Magnetic moments of Nb5Cr4Ni4Ge (I4/mcm)

The starting structure is that of Nb9Ni4Ge (I4/mcm), with the Nb on one of its sites replaced by Cr.

Method
VASP relaxed the atoms and the lattice in PBE, with PBE PAW potentials (Cr_pv, Ni_pv, Ge_d, Nb_pv), a 520 eV cutoff, Gaussian smearing of 0.1 eV and 6×6×6 k-points along the computed cell's own vectors. The spins are collinear and spin–orbit coupling is left out, so no moment has an orbital part. An atom's moment is the part within a sphere round it, so the atoms' moments needn't add up to the cell's.

Computing times, on virtual CPUs of a shared Intel Xeon server
Method | k-points | Work | Runs | Total CPU time
PBE (VASP) | 6×6×6 | 1 cell of 28 atoms, relaxed | 2 | 8.3 h
A total includes any relaxation, mostly from another method's geometry, and further runs for band edges, spin states, other properties or references, whose cells and meshes can differ.

The PBE formation energy is against the pure elements, each relaxed by the same method, and has no fitted corrections. In a test on known compounds, such values lay typically 0.05 eV per atom from measured enthalpies, and over 0.18 in one case of ten. It doesn't show whether the crystal is stable against other compounds.

Structure
The crystal is tetragonal, I4/mcm (No. 140), with a = 12.607 Å, c = 4.940 Å. These and the sites are of the conventional cell, and the computed one has 28 atoms.

Element | Site | Position | Spin moment in PBE (μB)
Cr | 16k | 0.0873, 0.1567, 0 | 0.00
Ni | 8e | 1/4, 1/4, 1/4 | 0.00
Ni | 8h | 0.1332, 0.3668, 0 | 0.00
Ge | 4a | 0, 0, 1/4 | 0.00
Nb | 4b | 0, 1/2, 1/4 | 0.00
Nb | 16k | 0.2793, 0.0654, 0 | 0.00

Results
Property | Method and value
Net spin moment of the 28-atom cell | PBE gives 0.00 μB
Formation energy | PBE gives 0.012 eV/atom
Volume | PBE gives 14.02 Å³ per atom

In PBE the state given has no atom with a moment of 0.1 μB or more, and no gap or one of under 0.1 eV. Its spins started with sizes of 3 μB on Cr and 1.5 μB on Ni. The crystal was relaxed from a start with parallel spins. No antiparallel start was tried, and one might keep its moments. The relaxation kept the symmetry of the atoms and their starting spins. Any distortions of under 0.02 Å were then averaged out.